ZrMnAuIn (P4mm)

ZrMnAuIn was derived from ZrNiAuIn (P4mm; itself made from ZrNi2In by substitution) by replacing Ni by Mn.

Method
We optimised the atoms and lattice with plane-wave PBE in Quantum ESPRESSO, keeping the symmetry. We then ran all-electron LDA (FLEUR) on the result. For comparison we relaxed it with the machine-learned potential PET-OMat-S.

Computing times, on virtual CPUs of a shared server
Method | k-points | One run
PBE (Quantum ESPRESSO) | 11×11×6 | 1.8 min on 8 CPUs
LDA (FLEUR) | 11×11×6 | not given
PET-OMat-S | n/a | under 1 s on 1 CPU
One run is the wall time to compute the 4-atom cell from scratch, at fixed geometry with those k-points, plus any analysis of its bands, orbitals and charges, which differs between methods.

The density of states is a broadened average over interpolated bands, and can be 20% or more from the value at the Fermi level itself. The formation energy's elemental references include antiferromagnetic fcc Mn. The Fermi velocity is from interpolated bands, which at times puts it 10 to 20% too low. Bulk ZrMnAuIn was computed with parallel spins. At its relaxed geometry under PBE, one antiparallel start ends about 275 meV per magnetic atom higher, and no other order was tried.

Structure
{"space_group": "P4mm (No. 99)", "abc_angstrom": [3.467, 3.467, 6.389], "angles": [90, 90, 90], "sites": [["Mn", "1b", 0.5, 0.5, 0.2626], ["Zr", "1a", 0, 0, 0.4902], ["In", "1a", 0, 0, 0.0101], ["Au", "1b", 0.5, 0.5, 0.7371]]}

Stability
At 0 K, PET-OMat-S finds it unstable, with imaginary vibration in a supercell of 16 atoms (down to 46i cm⁻¹).

Properties
Property | PBE | PET-OMat-S | LDA
Formation energy (eV/atom) | −0.178 | −0.203 | n/a
Spin moment per atom (μB) | 0.73 | n/a | 0.65
Volume per atom (Å³) | 19.20 | 19.32 | n/a
Bulk modulus (GPa) | n/a | 97 | n/a
Density of states at E_F (states/eV per atom) | 0.76 | n/a | 0.91
Mean Fermi velocity (10⁵ m/s) | 3.4 | n/a | 2.9

It has no band gap in PBE, and the states at the Fermi level are mainly Mn d and Zr d. Local-orbital PBE in the program CP2K has no result, as it failed a test of convergence.